Relaxed structures: Cu3NbSeTe3

In Cu3NbSeTe3, every Cu atom was replaced by Ag or Au. Each began in the structure of Cu3NbSeTe3, and the atoms and the lattice relaxed within its symmetry.

Cu3NbSeTe3 (R3m), relaxed in MS2 (GPAW):
{"group": "R3m", "cell": {"a": 8.167, "c": 10.16}, "sites": [["Cu", "9b", 0.0034, 0.5017, 0.6673], ["Nb", "3a", 0, 0, 0.1671], ["Se", "3a", 0, 0, 0.9265], ["Te", "9b", 0.1759, 0.3518, 0.254]]}

Ag3NbSeTe3 (R3m), relaxed in r2SCAN (our DFT code):
{"group": "R3m", "cell": {"a": 8.867, "c": 11.365}, "sites": [["Ag", "9b", 0.1676, 0.3352, 0.0016], ["Nb", "3a", 0, 0, 0.1668], ["Se", "3a", 0, 0, 0.951], ["Te", "9b", 0.0004, 0.5002, 0.9116]]}

Au3NbSeTe3 (R3m), relaxed in r2SCAN (our DFT code):
{"group": "R3m", "cell": {"a": 8.706, "c": 11.016}, "sites": [["Au", "9b", 0.1688, 0.3375, 0.0013], ["Nb", "3a", 0, 0, 0.1664], ["Se", "3a", 0, 0, 0.9422], ["Te", "9b", 0.1711, 0.3422, 0.2483]]}

Au3NbSeTe3 (R3m), relaxed in MS2 (GPAW):
{"group": "R3m", "cell": {"a": 8.61, "c": 10.857}, "sites": [["Au", "9b", 0.1687, 0.3375, 0.0018], ["Nb", "3a", 0, 0, 0.1657], ["Se", "3a", 0, 0, 0.938], ["Te", "9b", 0.1721, 0.3441, 0.2494]]}
